Relaxed structures: In

In pure In, one In atom in 27 was replaced by Al, Ge or Cd. All runs used one cell of 27 atoms, in which the atoms and the lattice relaxed.

Al substituting for In in In (I4/mmm), 1 in 27, relaxed in LDA (VASP):
{"group": "I4/mmm", "cell": {"a": 9.916, "c": 13.378}, "sites": [["Al", "2a", 0, 0, 0], ["In", "4e", 0, 0, 0.3341], ["In", "8h", 0.167, 0.167, 0.5], ["In", "8i", 0, 0.3294, 0], ["In", "16m", 0.164, 0.164, 0.1646], ["In", "16n", 0, 0.3332, 0.3332]]}

Ge substituting for In in In (I4/mmm), 1 in 27, relaxed in LDA (VASP):
{"group": "I4/mmm", "cell": {"a": 9.82, "c": 13.593}, "sites": [["Ge", "2a", 0, 0, 0], ["In", "4e", 0, 0, 0.3318], ["In", "8h", 0.1654, 0.1654, 0.5], ["In", "8i", 0, 0.3301, 0], ["In", "16m", 0.1647, 0.1647, 0.1632], ["In", "16n", 0, 0.3325, 0.3323]]}

Cd substituting for In in In (I4/mmm), 1 in 27, relaxed in LDA (VASP):
{"group": "I4/mmm", "cell": {"a": 10.05, "c": 13.065}, "sites": [["Cd", "2a", 0, 0, 0], ["In", "4e", 0, 0, 0.3356], ["In", "8h", 0.1676, 0.1676, 0.5], ["In", "8i", 0, 0.3307, 0], ["In", "16m", 0.1647, 0.1647, 0.166], ["In", "16n", 0, 0.3338, 0.3337]]}
